Computed properties of Mo2Re2S5TeSe2 (Pm)

This crystal was derived from Mo2Re2S5Te3 (Pm; itself made from MoS2 by substitution) by replacing 66.7% of the Te by Se in an ordered pattern.

Our DFT code relaxed the cell in r2SCAN+D3(BJ), with our DFT code's soft PAW datasets, plane waves to 500 eV, Gaussian smearing of 0.1 eV. A copy was also relaxed with the hybrid HSE06+D3(BJ) (our DFT code) and rVV10 (our DFT code).

Computing times, on virtual CPUs of a shared AMD EPYC server
Method | k-points | One run
r2SCAN+D3(BJ) (our DFT code) | 6×10×3 | 2.5 min on 1 CPU
r2SCAN+D3(BJ) (VASP) | 6×10×3 | not given
rVV10 (our DFT code) | 6×10×3 | 2 min on 1 CPU
r2SCAN+rVV10+SOC (our DFT code) | 6×10×3 | 1.7 min on 4 CPUs
HSE06+D3(BJ) (our DFT code) | 6×10×3 | 92 s on 8 CPUs
One run is the wall time to compute the 12-atom cell from scratch, at fixed geometry with those k-points, plus any analysis of its bands, orbitals and charges, which differs between methods.

The formation energy's elemental references include the S8 molecule. HSE06+D3(BJ) (our DFT code): In tests on layered crystals, this functional made a layer's own lattice about 1% too small, and put the layers about 3% too close. HSE06+D3(BJ) tends to make a metal's bands too wide and its moments too large, so a GGA is often nearer to measurement. The density of states is a broadened average over interpolated bands, and can be 20% or more from the value at the Fermi level itself.

The crystal is monoclinic (Pm). Its primitive cell in extended XYZ format, in Å:
12
Lattice="5.5867 0 -0.0398 0 3.2182 0 -0.1084 0 12.871" pbc="T T T"
S 4.519 0 8.149
S 3.737 1.609 1.516
S 4.524 0 11.332
S 0.972 0 4.525
S 1.735 1.609 11.186
Mo 3.713 1.609 9.737
Mo 4.588 0 3.054
Te 3.761 1.609 5.102
Se 1.714 1.609 8.106
Se 0.951 0 1.429
Re 0.667 0 9.769
Re 1.988 1.609 3.082

Its r2SCAN+D3(BJ) energy of mixing from Mo2Re2S5Te3 and Mo2Re2S5Se3 in the Pm structure is +12 meV/atom.

Property | Method and value
Formation energy (eV/atom) | r2SCAN+D3(BJ) gives −0.590, HSE06+D3(BJ) gives −0.601, rVV10 gives −0.494
Volume per atom (Å³) | r2SCAN+D3(BJ) gives 19.28, HSE06+D3(BJ) gives 17.74, rVV10 gives 20.05
Density of states within 0.4 eV of E_F (states/eV per atom) | r2SCAN+D3(BJ) gives 0.42, HSE06+D3(BJ) gives 0.31, rVV10 gives 0.47

It has no band gap in r2SCAN+D3(BJ), and the states at the Fermi level are mainly Re d and Mo d. It has none in HSE06+D3(BJ) either.